Relaxed structures: Si5C

Hydrostatic pressure was applied to Si5C. The atoms and the lattice relaxed at each pressure.

Si5C (I-4m2), relaxed in r2SCAN (VASP):
{"group": "I-4m2", "cell": {"a": 3.579, "c": 15.423}, "sites": [["C", "2c", 0, 0.5, 0.25], ["Si", "2a", 0, 0, 0], ["Si", "4e", 0, 0, 0.3148], ["Si", "4f", 0, 0.5, 0.5921]]}

Si5C (I-4m2), relaxed in mBEEF (VASP):
{"group": "I-4m2", "cell": {"a": 3.566, "c": 15.379}, "sites": [["C", "2c", 0, 0.5, 0.25], ["Si", "2a", 0, 0, 0], ["Si", "4e", 0, 0, 0.3149], ["Si", "4f", 0, 0.5, 0.5921]]}

Si5C (I-4m2), at 2.5 GPa, relaxed in r2SCAN (VASP):
{"group": "I-4m2", "cell": {"a": 3.553, "c": 15.328}, "sites": [["C", "2c", 0, 0.5, 0.25], ["Si", "2a", 0, 0, 0], ["Si", "4e", 0, 0, 0.3144], ["Si", "4f", 0, 0.5, 0.5922]]}

Si5C (I-4m2), at 2.5 GPa, relaxed in PBEsol (VASP):
{"group": "I-4m2", "cell": {"a": 3.543, "c": 15.311}, "sites": [["C", "2c", 0, 0.5, 0.25], ["Si", "2a", 0, 0, 0], ["Si", "4e", 0, 0, 0.3132], ["Si", "4f", 0, 0.5, 0.5927]]}

Si5C (I-4m2), at 2.5 GPa, relaxed in mBEEF (VASP):
{"group": "I-4m2", "cell": {"a": 3.541, "c": 15.286}, "sites": [["C", "2c", 0, 0.5, 0.25], ["Si", "2a", 0, 0, 0], ["Si", "4e", 0, 0, 0.3145], ["Si", "4f", 0, 0.5, 0.5922]]}

Si5C (I-4m2), at 5 GPa, relaxed in r2SCAN (VASP):
{"group": "I-4m2", "cell": {"a": 3.53, "c": 15.241}, "sites": [["C", "2c", 0, 0.5, 0.25], ["Si", "2a", 0, 0, 0], ["Si", "4e", 0, 0, 0.3141], ["Si", "4f", 0, 0.5, 0.5924]]}

Si5C (I-4m2), at 5 GPa, relaxed in PBEsol (VASP):
{"group": "I-4m2", "cell": {"a": 3.519, "c": 15.223}, "sites": [["C", "2c", 0, 0.5, 0.25], ["Si", "2a", 0, 0, 0], ["Si", "4e", 0, 0, 0.3128], ["Si", "4f", 0, 0.5, 0.5928]]}

Si5C (I-4m2), at 5 GPa, relaxed in mBEEF (VASP):
{"group": "I-4m2", "cell": {"a": 3.518, "c": 15.199}, "sites": [["C", "2c", 0, 0.5, 0.25], ["Si", "2a", 0, 0, 0], ["Si", "4e", 0, 0, 0.3141], ["Si", "4f", 0, 0.5, 0.5923]]}

Si5C (I-4m2), at 10 GPa, relaxed in r2SCAN (VASP):
{"group": "I-4m2", "cell": {"a": 3.487, "c": 15.087}, "sites": [["C", "2c", 0, 0.5, 0.25], ["Si", "2a", 0, 0, 0], ["Si", "4e", 0, 0, 0.3134], ["Si", "4f", 0, 0.5, 0.5926]]}

Si5C (I-4m2), at 10 GPa, relaxed in PBEsol (VASP):
{"group": "I-4m2", "cell": {"a": 3.476, "c": 15.069}, "sites": [["C", "2c", 0, 0.5, 0.25], ["Si", "2a", 0, 0, 0], ["Si", "4e", 0, 0, 0.3122], ["Si", "4f", 0, 0.5, 0.593]]}

Si5C (I-4m2), at 10 GPa, relaxed in mBEEF (VASP):
{"group": "I-4m2", "cell": {"a": 3.476, "c": 15.045}, "sites": [["C", "2c", 0, 0.5, 0.25], ["Si", "2a", 0, 0, 0], ["Si", "4e", 0, 0, 0.3134], ["Si", "4f", 0, 0.5, 0.5925]]}
